Relaxed structures: InGa2Al2N5

The amount of O in InGa2Al2N5 was varied, by putting it in place of one N atom (next to 3 Al and 1 Ga) in cells of 30 and 10 atoms. In each cell the atoms and the lattice relaxed.

InGa2Al2N5 (R3m), relaxed in WC (SIESTA):
{"group": "R3m", "cell": {"a": 3.223, "c": 39.873}, "sites": [["Al", "3a", 0, 0, 0.3998], ["Al", "3a", 0, 0, 0.7958], ["Ga", "3a", 0, 0, 0.0025], ["Ga", "3a", 0, 0, 0.6037], ["In", "3a", 0, 0, 0.1996], ["N", "3a", 0, 0, 0.0517], ["N", "3a", 0, 0, 0.2542], ["N", "3a", 0, 0, 0.4474], ["N", "3a", 0, 0, 0.6527], ["N", "3a", 0, 0, 0.8426]]}

O substituting for N (next to 3 Al and 1 Ga) in InGa2Al2N5 (R3m), 6.67% O, relaxed in r2SCAN (VASP):
30
Lattice="-0.7717 5.5133 0.0004 0.3863 -2.7562 4.8215 13.0921 2.7711 1.6086" pbc="T T T"
Al 5.016 1.639 1.606
N 6.829 1.894 1.608
Ga -0.305 2.769 1.609
Ga 13.055 2.767 1.61
N 1.667 3.044 1.607
In 7.533 3.865 1.607
N 9.716 4.17 1.611
Al 2.029 4.944 1.649
N 3.86 5.228 1.6
Ga 10.056 6.089 1.611
N 12.051 6.372 1.61
Ga 0.081 0.012 3.216
N 2.053 0.287 3.214
In 7.919 1.109 3.214
N 10.102 1.419 3.215
Al 2.415 2.187 3.171
N 4.246 2.472 3.22
Ga 10.441 3.342 3.224
N 12.436 3.618 3.218
Al 4.631 4.395 3.213
N 6.444 4.651 3.213
Al 2.79 -0.497 4.821
N 4.634 -0.296 4.82
Ga 10.827 0.585 4.82
N 12.822 0.861 4.823
Al 5.017 1.639 4.82
N 6.831 1.892 4.821
O 1.723 3.052 4.821
In 7.53 3.866 4.822
N 9.715 4.175 4.828

O substituting for N (next to 3 Al and 1 Ga) in InGa2Al2N5 (R3m), 6.67% O, relaxed in PBEsol (Quantum ESPRESSO):
30
Lattice="-0.7713 5.5106 0.0004 0.3862 -2.7549 4.819 13.057 2.7659 1.6081" pbc="T T T"
Al 5.008 1.638 1.607
N 6.83 1.894 1.609
Ga -0.313 2.766 1.607
Ga 13.02 2.761 1.608
N 1.652 3.041 1.607
In 7.519 3.862 1.608
N 9.684 4.163 1.608
Al 2.017 4.94 1.649
N 3.856 5.226 1.6
Ga 10.024 6.081 1.608
N 12.009 6.364 1.608
Ga 0.073 0.011 3.213
N 2.038 0.286 3.213
In 7.904 1.108 3.213
N 10.069 1.412 3.212
Al 2.403 2.185 3.171
N 4.242 2.471 3.22
Ga 10.408 3.335 3.22
N 12.395 3.61 3.216
Al 4.623 4.394 3.213
N 6.446 4.65 3.213
Al 2.779 -0.498 4.819
N 4.629 -0.296 4.819
Ga 10.794 0.579 4.815
N 12.781 0.855 4.82
Al 5.009 1.638 4.82
N 6.832 1.892 4.82
O 1.703 3.048 4.82
In 7.516 3.863 4.821
N 9.682 4.168 4.823

O substituting for N (next to 3 Al and 1 Ga) in InGa2Al2N5 (R3m), 6.67% O, relaxed in WC (SIESTA):
30
Lattice="-0.7752 5.5403 0.0003 0.3885 -2.7698 4.845 13.1261 2.7812 1.6177" pbc="T T T"
Al 5.022 1.645 1.616
N 6.853 1.903 1.617
Ga -0.308 2.781 1.615
Ga 13.101 2.778 1.618
N 1.664 3.058 1.616
In 7.555 3.882 1.616
N 9.74 4.186 1.617
N 3.875 5.254 1.61
Ga 10.087 6.115 1.617
N 12.077 6.398 1.618
Al 2.028 4.966 1.661
Ga 0.08 0.012 3.23
N 2.052 0.288 3.231
In 7.942 1.113 3.231
N 10.127 1.421 3.229
Al 2.416 2.196 3.186
N 4.263 2.484 3.237
Ga 10.473 3.354 3.238
N 12.465 3.631 3.234
Al 4.635 4.416 3.231
N 6.467 4.673 3.23
Al 2.793 -0.497 4.846
N 4.652 -0.297 4.846
Ga 10.861 0.584 4.842
N 12.853 0.861 4.846
Al 5.023 1.646 4.846
N 6.856 1.901 4.846
O 1.718 3.066 4.846
In 7.553 3.883 4.847
N 9.739 4.191 4.85

O substituting for N (next to 3 Al and 1 Ga) in InGa2Al2N5 (R3m), 20% O, relaxed in r2SCAN (VASP) (doubtful: the result may have an error that comes from the set-up or the analysis):
10
Lattice="0 0 3.1846 -0.3825 2.7313 1.5923 -14.9069 -0.2309 0" pbc="T T T"
Ga -3.253 0.473 1.592
N -1.326 0.743 1.592
Al -9.093 1.512 1.592
N -7.276 1.766 1.592
Ga -0.866 2.664 1.592
O -11.844 0.198 3.185
In -6.181 0.991 3.185
N -4.05 1.289 3.185
Al -11.709 2.074 3.185
N -9.86 2.332 3.185

O substituting for N (next to 3 Al and 1 Ga) in InGa2Al2N5 (R3m), 20% O, relaxed in PBEsol (Quantum ESPRESSO) (doubtful: the result may have an error that comes from the set-up or the analysis):
10
Lattice="0 0 3.1913 -0.3833 2.7371 1.5957 -14.5404 -0.1757 0" pbc="T T T"
Ga -3.117 0.494 1.596
N -1.18 0.765 1.596
Al -8.928 1.54 1.596
N -7.1 1.797 1.596
Ga -0.743 2.687 1.596
O -11.682 0.225 3.191
In -6.026 1.017 3.191
N -3.898 1.315 3.191
Al -11.546 2.104 3.191
N -9.686 2.365 3.191

O substituting for N (next to 3 Al and 1 Ga) in InGa2Al2N5 (R3m), 20% O, relaxed in WC (SIESTA) (doubtful: the result may have an error that comes from the set-up or the analysis):
10
Lattice="0 0 3.2146 -0.3861 2.757 1.6073 -14.4556 -0.1502 0" pbc="T T T"
Ga -3.062 0.508 1.607
N -1.113 0.781 1.607
Al -8.916 1.563 1.607
N -7.079 1.82 1.607
Ga -0.673 2.717 1.607
O -11.678 0.239 3.215
In -5.994 1.035 3.215
N -3.844 1.336 3.215
Al -11.534 2.133 3.215
N -9.667 2.394 3.215
